Crystal record: NiBNP (P-6m2)

NiBNP was modelled from FeBNP (P-6m2; itself made from BN by substitution) by replacing Fe by Ni.

How was it computed?
We optimised the atoms and lattice with plane-wave rev-vdW-DF2 in VASP, keeping the symmetry. For comparison we relaxed it with LDA (GPAW).

Computing times, on virtual CPUs of a shared server
Method | k-points | One run
rev-vdW-DF2 (VASP) | 14×14×7 | not given
LDA (GPAW) | 14×14×7 | 3 min on 2 CPUs
One run is the wall time to compute the 4-atom cell from scratch, at fixed geometry with those k-points, plus any analysis of its bands, orbitals and charges, which differs between methods.

A machine-learned potential finds that this structure, once disturbed, distorts and gains at least 8 meV per atom. The density of states is a broadened average over interpolated bands, and can be 20% or more from the value at the Fermi level itself. The properties listed below are for a state with no moment on Ni. The formation energy's elemental references include orthorhombic P. The Fermi velocity is from interpolated bands, which at times puts it 10 to 20% too low.

Where are the atoms?
The crystal is hexagonal (P-6m2). Its primitive cell in extended XYZ format, in Å:
4
Lattice="3.1482 0 0 -1.5741 2.7265 0 0 0 6.3782" pbc="T T T"
B 0 0 3.189
N 1.574 0.909 0
P 0 1.818 3.189
Ni 0 0 0

What is known of its stability?
In rev-vdW-DF2 it is unstable against its elements.

What does the calculation predict?
Method | Formation energy (eV/atom) | Volume per atom (Å³) | Density of states at E_F (states/eV per atom) | Mean Fermi velocity (10⁵ m/s)
rev-vdW-DF2 | 0.380 | 13.69 | 0.53 | 2.8
LDA | 0.368 | 12.63 | 0.53 | 2.9

It has no band gap in rev-vdW-DF2, and the states at the Fermi level are mainly Ni d and N p. With 19×19×9 k-points in place of 14×14×7, rev-vdW-DF2 gives a mean Fermi velocity of 3.2 × 10⁵ m/s.